Ta3NbAs4Se4 (C2)

Ta3NbAs4Se4 was built from TaAsTe (Immm) by replacing Te by Se, then replacing 25% of the Ta by Nb in an ordered pattern.

Structure relaxed by r2SCAN in our DFT code. Relaxed separately: the hybrid HSE06 (our DFT code), PBEsol (our DFT code) and the machine-learned potential PET-OMat-S.

Computing times, on virtual CPUs of a shared AMD EPYC server
Method | k-points | One run
r2SCAN (our DFT code) | 5×5×5 | 2.3 min on 1 CPU
r2SCAN (VASP) | 5×5×5 | not given
PBEsol (our DFT code) | 5×5×5 | 78 s on 1 CPU
r2SCAN+SOC (our DFT code) | 5×5×5 | 2.3 min on 4 CPUs
HSE06 (our DFT code) | 5×5×5 | 1.7 min on 6 CPUs
PET-OMat-S | n/a | under 1 s on 1 CPU
PBEsol+DMFT (w2dynamics) | 6×6×6 | not given
One run is the wall time to compute the 12-atom cell from scratch, at fixed geometry with those k-points, plus any analysis of its bands, orbitals and charges, which differs between methods. DMFT's k-points and times are for primitive cells, which can have fewer atoms, and one run covers its bands and all the iterations of its loop.

HSE06 tends to make a metal's bands too wide and its moments too large, so a GGA is often nearer to measurement. The density of states is a broadened average over interpolated bands, and can be 20% or more from the value at the Fermi level itself.

{"space_group": "C2 (No. 5)", "abc_angstrom": [6.287, 12.251, 6.287], "angles": [90, 110.08, 90], "sites": [["As", "4c", 0.3763, 0.5, 0.1226], ["As", "4c", 0.1227, 0.5006, 0.3763], ["Se", "4c", 0.2488, 0.2121, 0.2489], ["Se", "4c", 0.2486, 0.2867, 0.7507], ["Nb", "2b", 0, 0.8798, 0.5], ["Ta", "2a", 0, 0.3782, 0], ["Ta", "2a", 0, 0.6221, 0], ["Ta", "2b", 0, 0.1211, 0.5]]}

At 0 K, PBEsol finds it unstable, with imaginary vibration at the zone centre (down to 52i cm⁻¹).

Property | Method and value
Formation energy (eV/atom) | r2SCAN gives −0.638, HSE06 gives −0.669, PBEsol gives −0.594, PET-OMat-S gives −0.574
Volume per atom (Å³) | r2SCAN gives 18.95, HSE06 gives 18.61, PBEsol gives 18.39, PET-OMat-S gives 19.05
Bulk modulus (GPa) | PET-OMat-S gives 109
Density of states within 0.4 eV of E_F (states/eV per atom) | r2SCAN gives 0.48, HSE06 gives 0.33, PBEsol gives 0.57

It has no band gap in r2SCAN. It has none in HSE06 either. Dynamical mean-field theory (PBEsol+DMFT in w2dynamics; U = 3 eV and J = 0.48 eV on Nb d; a static U of 2 eV on As p and 3 eV on Se p) describes the paramagnet at 600 K. Such results depend on U and J, and some true Mott insulators stay metals. The paramagnet is a Fermi liquid. It has a mass enhancement of 1.0 and no large unscreened d moment.